Relaxed structures: Y2Sc3N5

A uniaxial stress strained Y2Sc3N5 along [100]. Positive strain is tensile. Indices refer to the conventional cell of the ordered crystal (C2/m). On the cubic axes of the simpler crystal in which Sc and Y aren't told apart, [100] is of the type <332>. The atoms and the rest of the lattice relaxed, so that the only stress is the imposed one.

Y2Sc3N5 (C2/m), -3% uniaxial strain along [100], relaxed in PBEsol (Quantum ESPRESSO):
{"group": "C2/m", "cell": {"a": 10.525, "b": 3.299, "c": 8.031, "beta": 118.75}, "sites": [["N", "2d", 0, 0.5, 0.5], ["N", "4i", 0.1044, 0, 0.9087], ["N", "4i", 0.1997, 0.5, 0.2835], ["Sc", "2b", 0, 0.5, 0], ["Sc", "4i", 0.2048, 0.5, 0.8104], ["Y", "4i", 0.0978, 0, 0.3945]]}

Y2Sc3N5 (C2/m), -1.5% uniaxial strain along [100], relaxed in PBEsol (Quantum ESPRESSO):
{"group": "C2/m", "cell": {"a": 10.688, "b": 3.289, "c": 8.034, "beta": 119.16}, "sites": [["N", "2d", 0, 0.5, 0.5], ["N", "4i", 0.1045, 0, 0.9087], ["N", "4i", 0.1997, 0.5, 0.2839], ["Sc", "2b", 0, 0.5, 0], ["Sc", "4i", 0.2049, 0.5, 0.8101], ["Y", "4i", 0.0977, 0, 0.395]]}

Y2Sc3N5 (C2/m), +1.5% uniaxial strain along [100], relaxed in PBEsol (Quantum ESPRESSO):
{"group": "C2/m", "cell": {"a": 11.013, "b": 3.27, "c": 8.056, "beta": 120.07}, "sites": [["N", "2d", 0, 0.5, 0.5], ["N", "4i", 0.1047, 0, 0.9087], ["N", "4i", 0.1995, 0.5, 0.2847], ["Sc", "2b", 0, 0.5, 0], ["Sc", "4i", 0.2055, 0.5, 0.8097], ["Y", "4i", 0.0975, 0, 0.3959]]}

Y2Sc3N5 (C2/m), +3% uniaxial strain along [100], relaxed in PBEsol (Quantum ESPRESSO):
{"group": "C2/m", "cell": {"a": 11.176, "b": 3.263, "c": 8.075, "beta": 120.57}, "sites": [["N", "2d", 0, 0.5, 0.5], ["N", "4i", 0.1048, 0, 0.9087], ["N", "4i", 0.1994, 0.5, 0.285], ["Sc", "2b", 0, 0.5, 0], ["Sc", "4i", 0.2059, 0.5, 0.8096], ["Y", "4i", 0.0973, 0, 0.3963]]}

Y2Sc3N5 (C2/m), +3% uniaxial strain along [100], other dimensions held, relaxed in PBEsol (Quantum ESPRESSO):
{"group": "C2/m", "cell": {"a": 11.176, "b": 3.279, "c": 8.103, "beta": 120.33}, "sites": [["N", "2d", 0, 0.5, 0.5], ["N", "4i", 0.1049, 0, 0.9088], ["N", "4i", 0.1992, 0.5, 0.2848], ["Sc", "2b", 0, 0.5, 0], ["Sc", "4i", 0.2065, 0.5, 0.8101], ["Y", "4i", 0.0971, 0, 0.3961]]}
